Crystal record: Ba2SnSTe2Se (Immm)

Ba2SnSTe2Se was derived from Ba2ZrSSe3 (Immm) by replacing 66.7% of the Se by Te in an ordered pattern, then replacing Zr by Sn.

How was it computed?
r2SCAN: meta-GGA DFT (VASP), gave the structure
PBEsol: plane-wave DFT (VASP), relaxed for itself
PET-MAD-S 1.6: machine-learned potential, relaxed for itself
MS-PBEl: meta-GGA DFT (VASP), relaxed for itself

Computing times, on virtual CPUs of a shared Intel Xeon server
Method | k-points | One run
r2SCAN (VASP) | 7×7×7 | not given
r2SCAN (GPAW) | 7×7×7 | 11 min on 8 CPUs
PBEsol (VASP) | 7×7×7 | not given
MS-PBEl (VASP) | 7×7×7 | not given
HSE06 (VASP) | 6×6×6 | not given
PET-MAD-S 1.6 | n/a | under 1 s on 1 CPU
One run is the wall time to compute the 7-atom cell from scratch, at fixed geometry with those k-points, plus any analysis of its bands, orbitals and charges, which differs between methods. HSE06 (VASP) takes its exact exchange from every second k-point along each axis.

A machine-learned potential finds that this structure, once disturbed, distorts and gains at least 44 meV per atom. The formation energy's elemental references include the S8 molecule. MS-PBEl is a meta-GGA “made simple”, meant for molecules on metals.

Where are the atoms?
Orthorhombic, Immm (No. 71), with a = 5.142 Å, b = 5.314 Å, c = 17.384 Å
S 2b (1/2, 0, 0)
Se 2d (0, 1/2, 0)
Te 4i (0, 0, 0.1664)
Sn 2a (0, 0, 0)
Ba 4i (0, 0, 0.3723)

Sn has 2 S at 2.57, 2 Se at 2.66 and 2 Te at 2.89 Å.

What is known of its stability?
At 0 K, PET-MAD-S 1.6 finds a vibration that is very soft or unstable.

What does the calculation predict?
Formation energy (eV/atom): r2SCAN gives −1.383, PBEsol gives −1.175, PET-MAD-S 1.6 gives −1.412, MS-PBEl gives −1.219
Volume per atom (Å³): r2SCAN gives 33.92, PBEsol gives 32.61, PET-MAD-S 1.6 gives 34.01, MS-PBEl gives 34.76
Bulk modulus (GPa): PET-MAD-S 1.6 gives 36

It has no band gap in r2SCAN. It has none in HSE06 either.